Crystal record: MnPtRhPd6 (Cm)

This crystal was modelled from MnRh2Ni6 (C2/m) by replacing Ni by Pd, then replacing 50% of the Rh by Pt in an ordered pattern.

How was it computed?
Structure relaxed by r2SCAN in our DFT code. Also run on that structure: the hybrid HSE06 (our DFT code).

Computing times, on virtual CPUs of a shared AMD EPYC server
Method | k-points | One run
r2SCAN (our DFT code) | 9×9×6 | 6.5 min on 2 CPUs
r2SCAN (VASP) | 9×9×6 | not given
mBEEF (VASP) | 9×9×6 | not given
r2SCAN (our DFT code, second run) | 9×9×6 | 4 min on 2 CPUs
HISS (our DFT code) | 9×9×6 | 6.5 min on 16 CPUs
HSE06 (our DFT code) | 9×9×6 | 12 min on 16 CPUs
PBEsol+DMFT (w2dynamics) | 10×10×6 | not given
One run is the wall time to compute the 9-atom cell from scratch, at fixed geometry with those k-points, plus any analysis of its bands, orbitals and charges, which differs between methods. DMFT's k-points and times are for primitive cells, which can have fewer atoms, and one run covers its bands and all the iterations of its loop.

r2SCAN tends to overstate a metal's moments. The formation energy's elemental references include antiferromagnetic fcc Mn. HSE06 tends to make a metal's bands too wide and its moments too large, so a GGA is often nearer to measurement. The density of states is a broadened average over interpolated bands, and can be 20% or more from the value at the Fermi level itself. Bulk MnPtRhPd6 was computed with parallel spins. At its relaxed geometry under PBEsol, the lower of two antiparallel starts ends about 35 meV per magnetic atom lower, so the moment, gap and stability given are not the ground state's. That test may not hold for r2SCAN, which finds much larger moments.

What does the calculation predict?
Formation energy (eV/atom): r2SCAN gives −0.155
Spin moment per atom (μB): r2SCAN gives 0.81, HSE06 gives 0.93
Volume per atom (Å³): r2SCAN gives 14.84
Density of states within 0.4 eV of E_F (states/eV per atom): r2SCAN gives 1.08, HSE06 gives 0.47

It has no band gap in r2SCAN, and the states at the Fermi level are mainly Pd d and Rh d. It has none in HISS or HSE06 either. Local-orbital LDA in the program SIESTA disagrees on the spin moment per atom, giving 0.45 μB. PBEsol in our DFT code disagrees on the spin moment per atom, giving 0.45 μB. Dynamical mean-field theory (PBEsol+DMFT in w2dynamics; U = 6 eV and J = 0.76 eV on Mn d; U = 5.1 eV and J = 0.7 eV on Pd d; U = 4.5 eV and J = 0.67 eV on Rh d) describes the paramagnet at 600 K. Such results depend on U and J. The paramagnet is a metal whose carriers scatter off the localised d electrons of Mn, so no mass enhancement is given. It has unscreened d moments of up to 4.0 μB.

What is known of its stability?
At 0 K, the machine-learned potential MACE-MPA-0 finds no imaginary vibration in a supercell of 72 atoms.

Where are the atoms?
data_MnPtRhPd6
_symmetry_space_group_name_H-M 'Cm'
_symmetry_Int_Tables_number 8
_cell_length_a 11.687
_cell_length_b 3.891
_cell_length_c 6.187
_cell_angle_alpha 90
_cell_angle_beta 108.37
_cell_angle_gamma 90
loop_
_atom_site_label
_atom_site_fract_x
_atom_site_fract_y
_atom_site_fract_z
Mn1 0.9999 0 0.9987
Pd1 0.1108 0 0.6704
Pd2 0.891 0 0.3266
Pd3 0.2188 0 0.3314
Pd4 0.7783 0 0.6667
Pd5 0.338 0 0.0013
Pd6 0.6627 0 0.0029
Pt1 0.4445 0 0.6652
Rh1 0.5559 0 0.3368